Relaxed structures: VMoCo2Si2

Biaxial strain was applied to VMoCo2Si2 in the (001) plane. Positive strain is tensile. Indices refer to the conventional cell of the ordered crystal (Pmn21). The atoms and the rest of the lattice relaxed, so that the only stress is the imposed one.

VMoCo2Si2 (Pmn21), -1.5% biaxial strain in the (001) plane, relaxed in PBEsol (VASP):
{"group": "Pmn2_1", "cell": {"a": 3.475, "b": 5.885, "c": 6.905}, "sites": [["Co", "2a", 0, 0.3963, 0.9392], ["Co", "2a", 0, 0.8955, 0.5608], ["Mo", "2a", 0, 0.7758, 0.1707], ["Si", "2a", 0, 0.0182, 0.8736], ["Si", "2a", 0, 0.5266, 0.6268], ["V", "2a", 0, 0.2797, 0.3288]]}

VMoCo2Si2 (Pmn21), -0.75% biaxial strain in the (001) plane, relaxed in PBEsol (VASP):
{"group": "Pmn2_1", "cell": {"a": 3.502, "b": 5.93, "c": 6.862}, "sites": [["Co", "2a", 0, 0.3956, 0.94], ["Co", "2a", 0, 0.8947, 0.5603], ["Mo", "2a", 0, 0.7749, 0.1713], ["Si", "2a", 0, 0.0184, 0.874], ["Si", "2a", 0, 0.5263, 0.6264], ["V", "2a", 0, 0.2786, 0.3279]]}

VMoCo2Si2 (Pmn21), +0.75% biaxial strain in the (001) plane, relaxed in PBEsol (VASP):
{"group": "Pmn2_1", "cell": {"a": 3.555, "b": 6.02, "c": 6.782}, "sites": [["Co", "2a", 0, 0.3941, 0.9414], ["Co", "2a", 0, 0.8931, 0.5597], ["Mo", "2a", 0, 0.7732, 0.1724], ["Si", "2a", 0, 0.019, 0.875], ["Si", "2a", 0, 0.5256, 0.6254], ["V", "2a", 0, 0.2762, 0.3261]]}

VMoCo2Si2 (Pmn21), +1.5% biaxial strain in the (001) plane, relaxed in PBEsol (VASP):
{"group": "Pmn2_1", "cell": {"a": 3.581, "b": 6.065, "c": 6.744}, "sites": [["Co", "2a", 0, 0.3933, 0.942], ["Co", "2a", 0, 0.8923, 0.5595], ["Mo", "2a", 0, 0.7724, 0.1729], ["Si", "2a", 0, 0.0193, 0.8756], ["Si", "2a", 0, 0.5252, 0.6248], ["V", "2a", 0, 0.2751, 0.3252]]}

VMoCo2Si2 (Pmn21), +1.5% biaxial strain in the (001) plane, other dimensions held, relaxed in PBEsol (VASP):
{"group": "Pmn2_1", "cell": {"a": 3.581, "b": 6.065, "c": 6.821}, "sites": [["Co", "2a", 0, 0.3941, 0.9415], ["Co", "2a", 0, 0.8928, 0.5597], ["Mo", "2a", 0, 0.7733, 0.1724], ["Si", "2a", 0, 0.0194, 0.8753], ["Si", "2a", 0, 0.5254, 0.6251], ["V", "2a", 0, 0.276, 0.326]]}
